Relaxed structures: NaMnO2

Biaxial strain was applied to NaMnO2 in the (010) plane. Positive strain is tensile. The atoms and the rest of the lattice relaxed, so that the only stress is the imposed one.

NaMnO2 (P2/c), -0.8% biaxial strain in the (010) plane, spin-polarized, relaxed in PBEsol (VASP):
{"group": "P2/c", "cell": {"a": 2.81, "b": 6.321, "c": 5.495, "beta": 120.54}, "sites": [["Mn", "2e", 0, 0.3776, 0.25], ["Na", "2e", 0, 0.123, 0.75], ["O", "2f", 0.5, 0.1752, 0.25], ["O", "2f", 0.5, 0.4161, 0.75]]}

NaMnO2 (P2/c), -1.6% biaxial strain in the (010) plane, spin-polarized, relaxed in PBEsol (VASP):
{"group": "P2/c", "cell": {"a": 2.787, "b": 6.352, "c": 5.451, "beta": 120.54}, "sites": [["Mn", "2e", 0, 0.3774, 0.25], ["Na", "2e", 0, 0.1229, 0.75], ["O", "2f", 0.5, 0.1747, 0.25], ["O", "2f", 0.5, 0.416, 0.75]]}

NaMnO2 (P2/c), -2.4% biaxial strain in the (010) plane, spin-polarized, relaxed in PBEsol (VASP):
{"group": "P2/c", "cell": {"a": 2.765, "b": 6.384, "c": 5.406, "beta": 120.54}, "sites": [["Mn", "2e", 0, 0.3771, 0.25], ["Na", "2e", 0, 0.1228, 0.75], ["O", "2f", 0.5, 0.1743, 0.25], ["O", "2f", 0.5, 0.4159, 0.75]]}

NaMnO2 (P2/c), -2.4% biaxial strain in the (010) plane, other dimensions held, spin-polarized, relaxed in PBEsol (VASP):
{"group": "P2/c", "cell": {"a": 2.765, "b": 6.292, "c": 5.406, "beta": 120.54}, "sites": [["Mn", "2e", 0, 0.3769, 0.25], ["Na", "2e", 0, 0.122, 0.75], ["O", "2f", 0.5, 0.1724, 0.25], ["O", "2f", 0.5, 0.414, 0.75]]}
